Computed properties of TaCuGeSi (P4/nmm)

This crystal was derived from HfCuGeSi (P4/nmm) by replacing Hf by Ta.

Structure relaxed by r2SCAN in our DFT code. Relaxed separately: the hybrid HSE06 (our DFT code) and PBEsol (our DFT code).

Computing times, on virtual CPUs of a shared AMD EPYC server
Method | k-points | One run
r2SCAN (our DFT code) | 11×11×5 | 46 s on 1 CPU
PBEsol (our DFT code) | 11×11×5 | 30 s on 1 CPU
MS-B86bl (VASP) | 11×11×5 | not given
r2SCAN+SOC (our DFT code) | 11×11×5 | 2 min on 2 CPUs
HSE06 (our DFT code) | 9×9×4 | 46 s on 6 CPUs
HSEsol (our DFT code) | 9×9×4 | 46 s on 6 CPUs
One run is the wall time to compute the 8-atom cell from scratch, at fixed geometry with those k-points, plus any analysis of its bands, orbitals and charges, which differs between methods.

The resistivity is only the part that phonons cause in a perfect, ordered crystal, by the Boltzmann equation with harmonic phonons and no thermal expansion. In tests, half of 74 compounds measured 1.1 to 2 times r2SCAN's value, or 1.2 to 2.1 times PBEsol's, in part from their defects. A quarter measured more, carbides often several times as much, and a few about a third less than was computed. Spin-orbit coupling is left out, and can matter with Ta: in tests with Ta, W, Re, Ir and Pt, leaving it out put the resistivity 4 to 36% low. The mean over directions is the inverse of the mean conductivity, and is near a polycrystal's value. HSE06 tends to make a metal's bands too wide and its moments too large, so a GGA is often nearer to measurement.

Method | Formation energy (eV/atom) | Volume per atom (Å³) | Resistivity from phonons at 300 K (mean over directions), in μΩ cm | Bulk modulus (GPa)
r2SCAN | −0.240 | 14.47 | 54.6 | n/a
HSE06 | −0.279 | 14.51 | n/a | 168
PBEsol | −0.314 | 14.30 | 46.6 | 172

It has no band gap in r2SCAN, and the states at the Fermi level are mainly Ta d. It has none in HSE06 or HSEsol either.

At 0 K, r2SCAN finds no imaginary vibration in a supercell of 256 atoms.

The crystal is tetragonal (P4/nmm). Its primitive cell in extended XYZ format, in Å:
8
Lattice="3.6288 0 0 0 3.6288 0 0 0 8.7914" pbc="T T T"
Si 1.814 0 7.225
Si 0 1.814 1.567
Cu 0 0 0
Cu 1.814 1.814 0
Ge 0 0 4.396
Ge 1.814 1.814 4.396
Ta 1.814 0 2.347
Ta 0 1.814 6.444